Monoclinic CuIrRu8Ni6 from first principles

This crystal was modelled from RhCo4Ni3 (P2/m; itself made from Co by substitution) by replacing Co by Ru, then replacing Rh by Cu, then replacing 50% of the Cu by Ir in an ordered pattern.

We optimised the atoms and lattice with plane-wave r2SCAN, keeping the symmetry. For comparison we relaxed it with the hybrid HSE06 and PBEsol.

Computing times, on virtual CPUs of a shared AMD EPYC server
Method | k-points | One run
r2SCAN | 7×7×7 | 2.4 min on 2 CPUs
PBEsol | 7×7×7 | 74 s on 2 CPUs
r2SCAN+rVV10 | 7×7×7 | 86 s on 2 CPUs
HSE06 | 7×7×7 | 2.3 min on 16 CPUs
HSE12 | 7×7×7 | 2.8 min on 16 CPUs
One run is the wall time to compute the 16-atom cell from scratch, at fixed geometry with those k-points, plus any analysis of its bands, orbitals and charges, which differs between methods.

The properties listed below are for a state with no moment on Ni. HSE06 tends to make a metal's bands too wide and its moments too large, so a GGA is often nearer to measurement. The density of states is a broadened average over interpolated bands, and can be 20% or more from the value at the Fermi level itself.

{"space_group": "C2/m (No. 12)", "abc_angstrom": [9.019, 5.225, 9.031], "angles": [90, 110.19, 90], "sites": [["Ru", "8j", 0.4963, 0.2491, 0.2483], ["Ru", "2c", 0, 0, 0.5], ["Ru", "2d", 0, 0.5, 0.5], ["Ru", "4f", 0.25, 0.25, 0.5], ["Ni", "4i", 0.2505, 0, 0.7492], ["Ni", "4i", 0.2472, 0, 0.2489], ["Ni", "4e", 0.25, 0.25, 0], ["Ir", "2a", 0, 0, 0], ["Cu", "2b", 0, 0.5, 0]]}

At 0 K, PBEsol finds no imaginary vibration at the zone centre. In r2SCAN it is unstable against its elements.

Formation energy (eV/atom): r2SCAN gives 0.185, HSE06 gives 0.276, PBEsol gives 0.162
Volume per atom (Å³): r2SCAN gives 12.48, HSE06 gives 12.33, PBEsol gives 12.34
Bulk modulus (GPa): PBEsol gives 285
Density of states within 0.4 eV of E_F (states/eV per atom): r2SCAN gives 1.26, HSE06 gives 0.82, PBEsol gives 1.32
Shear modulus (GPa): PBEsol gives 140
Debye temperature from elasticity (K): PBEsol gives 493

It has no band gap in r2SCAN, and the states at the Fermi level are mainly Ru d and Ni d. It has none in HSE06 or HSE12 either.